BaSr3Si8 (P-3m1)

This crystal was modelled from BaSi2 (P-3m1) by replacing 75% of the Ba by Sr in an ordered pattern.

VASP relaxed the cell in r2SCAN, with PBE PAW potentials (Si, Sr_sv, Ba_sv_GW), a 520 eV cutoff, Gaussian smearing of 0.1 eV. That geometry also served for the hybrid HSE06 (VASP). A copy was also relaxed with PBEsol (VASP) and the machine-learned potential PET-MAD-S 1.6.

Computing times, on virtual CPUs of a shared Intel Xeon server
Method | k-points | One run
r2SCAN (VASP) | 6×4×4 | 3.1 min on 2 CPUs
PBEsol (VASP) | 6×4×4 | 3.4 min on 1 CPU
HSE06 (VASP) | 6×4×4 | 8.5 min on 16 CPUs
PET-MAD-S 1.6 | n/a | under 1 s on 1 CPU
One run is the wall time to compute the 12-atom cell from scratch, at fixed geometry with those k-points, plus any analysis of its bands, orbitals and charges, which differs between methods. HSE06 (VASP) takes its exact exchange from every second k-point along each axis.

HSE06 tends to make a metal's bands too wide and its moments too large, so a GGA is often nearer to measurement. The density of states is a broadened average over interpolated bands, and can be 20% or more from the value at the Fermi level itself.

data_BaSr3Si8
_symmetry_space_group_name_H-M 'P-3m1'
_symmetry_Int_Tables_number 164
_cell_length_a 7.993
_cell_length_b 7.993
_cell_length_c 5.211
_cell_angle_alpha 90
_cell_angle_beta 90
_cell_angle_gamma 120
loop_
_atom_site_label
_atom_site_fract_x
_atom_site_fract_y
_atom_site_fract_z
Si1 0.1689 0.3378 0.4324
Si2 0.6667 0.3333 0.4082
Ba1 0 0 0
Sr1 0 0.5 0

Property | r2SCAN | HSE06 | PBEsol | PET-MAD-S 1.6
Formation energy (eV/atom) | −0.417 | n/a | −0.418 | −0.410
Volume per atom (Å³) | 24.03 | n/a | 23.25 | 24.02
Bulk modulus (GPa) | 60 | n/a | 59 | 53
Density of states within 0.4 eV of E_F (states/eV per atom) | 0.20 | 0.15 | 0.27 | n/a
Shear modulus (GPa) | 43 | n/a | 38 | 32
Debye temperature from elasticity (K) | 392 | n/a | 371 | 341

It has no band gap in r2SCAN. It has none in HSE06 either.

At 0 K, PBEsol in the program GPAW finds no imaginary vibration at the zone centre. Its r2SCAN energy of mixing from BaSi2 and SrSi2 in the P-3m1 structure is +4 meV/atom.